Relaxed structures: LaYSbBi

The amount of Zr in LaYSbBi was varied, by putting it in place of one La atom in cells of 28 and 16 atoms. In each cell the atoms and the lattice relaxed.

LaYSbBi (R3m), relaxed in BEEF-vdW (VASP):
{"group": "R3m", "cell": {"a": 4.576, "c": 22.368}, "sites": [["Bi", "3a", 0, 0, 0.7562], ["La", "3a", 0, 0, 0.9999], ["Sb", "3a", 0, 0, 0.2475], ["Y", "3a", 0, 0, 0.5039]]}

LaYSbBi (R3m), relaxed in r2SCAN+SOC (our DFT code):
{"group": "R3m", "cell": {"a": 4.55, "c": 22.244}, "sites": [["Bi", "3a", 0, 0, 0.7563], ["La", "3a", 0, 0, 0.0002], ["Sb", "3a", 0, 0, 0.2475], ["Y", "3a", 0, 0, 0.5036]]}

LaYSbBi (R3m), relaxed in HISS (our DFT code):
{"group": "R3m", "cell": {"a": 4.546, "c": 22.2}, "sites": [["Bi", "3a", 0, 0, 0.2437], ["La", "3a", 0, 0, 0.9996], ["Sb", "3a", 0, 0, 0.7525], ["Y", "3a", 0, 0, 0.4967]]}

LaYSbBi (R3m), relaxed in LDA (CP2K):
{"group": "R3m", "cell": {"a": 4.451, "c": 21.734}, "sites": [["Bi", "3a", 0, 0, 0.2431], ["La", "3a", 0, 0, 0.9998], ["Sb", "3a", 0, 0, 0.7531], ["Y", "3a", 0, 0, 0.4965]]}

Zr substituting for La in LaYSbBi (R3m), 14.3% Zr, relaxed in r2SCAN (our DFT code):
{"group": "R3", "cell": {"a": 11.951, "c": 22.066}, "sites": [["Bi", "3a", 0, 0, 0.4706], ["Bi", "9b", 0.0496, 0.8101, 0.1373], ["Bi", "9b", 0.1526, 0.4436, 0.4671], ["La", "9b", 0.0505, 0.8104, 0.3816], ["La", "9b", 0.1433, 0.4267, 0.7146], ["Sb", "3a", 0, 0, 0.9617], ["Sb", "9b", 0.0426, 0.8193, 0.6319], ["Sb", "9b", 0.1435, 0.4271, 0.9618], ["Y", "3a", 0, 0, 0.2179], ["Y", "9b", 0.0431, 0.8041, 0.8859], ["Y", "9b", 0.1376, 0.4278, 0.2165], ["Zr", "3a", 0, 0, 0.7126]]}

Zr substituting for La in LaYSbBi (R3m), 14.3% Zr, relaxed in PBEsol (our DFT code):
{"group": "R3", "cell": {"a": 11.779, "c": 21.726}, "sites": [["Bi", "3a", 0, 0, 0.5292], ["Bi", "9b", 0.0416, 0.2226, 0.1994], ["Bi", "9b", 0.1438, 0.7165, 0.5296], ["La", "9b", 0.0505, 0.2402, 0.9525], ["La", "9b", 0.144, 0.7177, 0.2851], ["Sb", "3a", 0, 0, 0.0385], ["Sb", "9b", 0.05, 0.2394, 0.7046], ["Sb", "9b", 0.1523, 0.7085, 0.035], ["Y", "3a", 0, 0, 0.7819], ["Y", "9b", 0.0422, 0.2395, 0.4503], ["Y", "9b", 0.1357, 0.7088, 0.7802], ["Zr", "3a", 0, 0, 0.2876]]}

Zr substituting for La in LaYSbBi (R3m), 14.3% Zr, relaxed in BEEF-vdW (VASP):
{"group": "R3", "cell": {"a": 12.001, "c": 22.16}, "sites": [["Bi", "3a", 0, 0, 0.5293], ["Bi", "9b", 0.0417, 0.2227, 0.1994], ["Bi", "9b", 0.1435, 0.7163, 0.5294], ["La", "9b", 0.0501, 0.2399, 0.9526], ["La", "9b", 0.1439, 0.7178, 0.2854], ["Sb", "3a", 0, 0, 0.0385], ["Sb", "9b", 0.05, 0.2396, 0.7048], ["Sb", "9b", 0.1525, 0.709, 0.0351], ["Y", "3a", 0, 0, 0.7816], ["Y", "9b", 0.0425, 0.2391, 0.4499], ["Y", "9b", 0.1363, 0.709, 0.7801], ["Zr", "3a", 0, 0, 0.2882]]}

Zr substituting for La in LaYSbBi (R3m), 14.3% Zr, relaxed in r2SCAN+SOC (our DFT code):
{"group": "R3", "cell": {"a": 11.936, "c": 22.047}, "sites": [["Bi", "3a", 0, 0, 0.5294], ["Bi", "9b", 0.0424, 0.2232, 0.1995], ["Bi", "9b", 0.1433, 0.7162, 0.5293], ["La", "9b", 0.0499, 0.24, 0.9521], ["La", "9b", 0.1438, 0.7172, 0.2851], ["Sb", "3a", 0, 0, 0.0383], ["Sb", "9b", 0.0498, 0.2396, 0.7049], ["Sb", "9b", 0.1526, 0.7093, 0.0349], ["Y", "3a", 0, 0, 0.782], ["Y", "9b", 0.0432, 0.2389, 0.4501], ["Y", "9b", 0.1373, 0.7096, 0.7807], ["Zr", "3a", 0, 0, 0.2877]]}

Zr substituting for La in LaYSbBi (R3m), 14.3% Zr, relaxed in HSE06 (our DFT code):
{"group": "R3", "cell": {"a": 11.905, "c": 21.965}, "sites": [["Bi", "3a", 0, 0, 0.3864], ["Bi", "9b", 0.042, 0.2224, 0.0568], ["Bi", "9b", 0.1434, 0.7163, 0.3865], ["La", "9b", 0.05, 0.2399, 0.8093], ["La", "9b", 0.1439, 0.7172, 0.1422], ["Sb", "3a", 0, 0, 0.8956], ["Sb", "9b", 0.0499, 0.2396, 0.562], ["Sb", "9b", 0.1531, 0.7089, 0.8919], ["Y", "3a", 0, 0, 0.6392], ["Y", "9b", 0.0428, 0.2391, 0.3075], ["Y", "9b", 0.1368, 0.7094, 0.6377], ["Zr", "3a", 0, 0, 0.1444]]}

Zr substituting for La in LaYSbBi (R3m), 14.3% Zr, relaxed in HISS (our DFT code):
{"group": "R3", "cell": {"a": 11.914, "c": 21.987}, "sites": [["Bi", "3a", 0, 0, 0.1849], ["Bi", "9b", 0.0496, 0.8099, 0.8517], ["Bi", "9b", 0.1532, 0.4443, 0.1812], ["La", "9b", 0.0503, 0.8104, 0.0959], ["La", "9b", 0.1433, 0.4269, 0.4289], ["Sb", "3a", 0, 0, 0.676], ["Sb", "9b", 0.0424, 0.8201, 0.3464], ["Sb", "9b", 0.1434, 0.4269, 0.6759], ["Y", "3a", 0, 0, 0.9321], ["Y", "9b", 0.0431, 0.804, 0.6001], ["Y", "9b", 0.1375, 0.4278, 0.9306], ["Zr", "3a", 0, 0, 0.4272]]}

Zr substituting for La in LaYSbBi (R3m), 14.3% Zr, relaxed in LDA (CP2K):
{"group": "R3", "cell": {"a": 11.68, "c": 21.544}, "sites": [["Bi", "3a", 0, 0, 0.3856], ["Bi", "9b", 0.0416, 0.2223, 0.056], ["Bi", "9b", 0.1439, 0.7165, 0.386], ["La", "9b", 0.0503, 0.24, 0.8096], ["La", "9b", 0.144, 0.7175, 0.142], ["Sb", "3a", 0, 0, 0.8963], ["Sb", "9b", 0.05, 0.2394, 0.5624], ["Sb", "9b", 0.1525, 0.7085, 0.8926], ["Y", "3a", 0, 0, 0.6392], ["Y", "9b", 0.0421, 0.2396, 0.3077], ["Y", "9b", 0.1356, 0.7088, 0.6376], ["Zr", "3a", 0, 0, 0.1446]]}

Zr substituting for La in LaYSbBi (R3m), 25% Zr, relaxed in r2SCAN (our DFT code):
{"group": "R3m", "cell": {"a": 8.979, "c": 21.941}, "sites": [["Bi", "3a", 0, 0, 0.7437], ["Bi", "9b", 0.1737, 0.3475, 0.0804], ["La", "9b", 0.1669, 0.3339, 0.8328], ["Sb", "3a", 0, 0, 0.2528], ["Sb", "9b", 0.014, 0.507, 0.249], ["Y", "3a", 0, 0, 0.9964], ["Y", "9b", 0.167, 0.334, 0.3296], ["Zr", "3a", 0, 0, 0.5015]]}

Zr substituting for La in LaYSbBi (R3m), 25% Zr, relaxed in PBEsol (our DFT code):
{"group": "R3m", "cell": {"a": 8.855, "c": 21.607}, "sites": [["Bi", "3a", 0, 0, 0.2439], ["Bi", "9b", 0.1738, 0.3476, 0.5805], ["La", "9b", 0.167, 0.334, 0.333], ["Sb", "3a", 0, 0, 0.7528], ["Sb", "9b", 0.0137, 0.5069, 0.7489], ["Y", "3a", 0, 0, 0.4963], ["Y", "9b", 0.1671, 0.3342, 0.8294], ["Zr", "3a", 0, 0, 0.0018]]}

Zr substituting for La in LaYSbBi (R3m), 25% Zr, relaxed in BEEF-vdW (VASP):
{"group": "R3m", "cell": {"a": 9.02, "c": 22.036}, "sites": [["Bi", "3a", 0, 0, 0.7439], ["Bi", "9b", 0.174, 0.3479, 0.0803], ["La", "9b", 0.1673, 0.3346, 0.8331], ["Sb", "3a", 0, 0, 0.253], ["Sb", "9b", 0.0131, 0.5066, 0.249], ["Y", "3a", 0, 0, 0.9961], ["Y", "9b", 0.1673, 0.3347, 0.329], ["Zr", "3a", 0, 0, 0.5027]]}

Zr substituting for La in LaYSbBi (R3m), 25% Zr, relaxed in r2SCAN+SOC (our DFT code):
{"group": "R3m", "cell": {"a": 8.972, "c": 21.918}, "sites": [["Bi", "3a", 0, 0, 0.2437], ["Bi", "9b", 0.1738, 0.3475, 0.5804], ["La", "9b", 0.167, 0.3339, 0.3328], ["Sb", "3a", 0, 0, 0.7529], ["Sb", "9b", 0.0138, 0.5069, 0.749], ["Y", "3a", 0, 0, 0.4962], ["Y", "9b", 0.167, 0.3341, 0.8296], ["Zr", "3a", 0, 0, 0.0019]]}

Zr substituting for La in LaYSbBi (R3m), 25% Zr, relaxed in HSE06 (our DFT code):
{"group": "R3m", "cell": {"a": 8.946, "c": 21.832}, "sites": [["Bi", "3a", 0, 0, 0.2437], ["Bi", "9b", 0.1741, 0.3482, 0.5805], ["La", "9b", 0.1669, 0.3339, 0.3329], ["Sb", "3a", 0, 0, 0.7528], ["Sb", "9b", 0.0146, 0.5073, 0.7489], ["Y", "3a", 0, 0, 0.4965], ["Y", "9b", 0.167, 0.3341, 0.8296], ["Zr", "3a", 0, 0, 0.0015]]}

Zr substituting for La in LaYSbBi (R3m), 25% Zr, relaxed in HISS (our DFT code):
{"group": "R3m", "cell": {"a": 8.952, "c": 21.848}, "sites": [["Bi", "3a", 0, 0, 0.7437], ["Bi", "9b", 0.1742, 0.3484, 0.0805], ["La", "9b", 0.1669, 0.3339, 0.8328], ["Sb", "3a", 0, 0, 0.2528], ["Sb", "9b", 0.015, 0.5075, 0.2488], ["Y", "3a", 0, 0, 0.9966], ["Y", "9b", 0.167, 0.334, 0.3297], ["Zr", "3a", 0, 0, 0.5013]]}

Zr substituting for La in LaYSbBi (R3m), 25% Zr, relaxed in LDA (CP2K):
{"group": "R3m", "cell": {"a": 8.781, "c": 21.431}, "sites": [["Bi", "3a", 0, 0, 0.2431], ["Bi", "9b", 0.1739, 0.3479, 0.5799], ["La", "9b", 0.1669, 0.3339, 0.3329], ["Sb", "3a", 0, 0, 0.7534], ["Sb", "9b", 0.0143, 0.5072, 0.7494], ["Y", "3a", 0, 0, 0.4964], ["Y", "9b", 0.167, 0.334, 0.8297], ["Zr", "3a", 0, 0, 0.0015]]}
